Crystal record: PbGe13Si2 (P3m1)

This crystal was derived from SnGe13Si2 (P3m1; itself made from Ge by substitution) by replacing Sn by Pb.

The geometry is from r2SCAN (VASP, 520 eV cutoff) under symmetry constraints. Values from the machine-learned potential PET-OMAD-S follow a separate relaxation.

Computing times, on virtual CPUs of a shared Intel Xeon server
Method | k-points | One run
r2SCAN (VASP) | 9×9×1 | not given
r2SCAN (GPAW) | 9×9×1 | 8.4 min on 8 CPUs
HSE06 (VASP) | 8×8×1 | not given
PET-OMAD-S | n/a | under 1 s on 1 CPU
One run is the wall time to compute the 16-atom cell from scratch, at fixed geometry with those k-points, plus any analysis of its bands, orbitals and charges, which differs between methods. HSE06 (VASP) takes its exact exchange from every second k-point along each axis.

The density of states is a broadened average over interpolated bands, and can be 20% or more from the value at the Fermi level itself.

The crystal is trigonal, P3m1 (No. 156), with a = 4.030 Å, c = 26.679 Å. Its sites are Si 1b (1/3, 2/3, 0.1716), 1a (0, 0, 0.8055); Ge 1a (0, 0, 0.2002), 1a (0, 0, 0.2923), 1a (0, 0, 0.4464), 1a (0, 0, 0.0498), 1c (2/3, 1/3, 0.3228), 1c (2/3, 1/3, 0.4159), 1b (1/3, 2/3, 0.0806), 1a (0, 0, 0.7166), 1a (0, 0, 0.9580), 1a (0, 0, 0.5385), 1c (2/3, 1/3, 0.8341), 1c (2/3, 1/3, 0.9274), 1b (1/3, 2/3, 0.5689); Pb 1b (1/3, 2/3, 0.6713).

Formation energy (eV/atom): r2SCAN gives 0.076, PET-OMAD-S gives 0.069
Volume per atom (Å³): r2SCAN gives 23.45, PET-OMAD-S gives 23.34
Bulk modulus (GPa): PET-OMAD-S gives 61
Density of states within 0.4 eV of E_F (states/eV per atom): r2SCAN gives 0.08

It has no band gap in r2SCAN, and the states at the Fermi level are mainly Ge p and Ge s. It has none in HSE06 either. The tight-binding model GFN1-xTB has no result, as it failed a test of convergence.

At 0 K, PET-OMAD-S finds a vibration that is very soft or unstable. In r2SCAN it is unstable against its elements.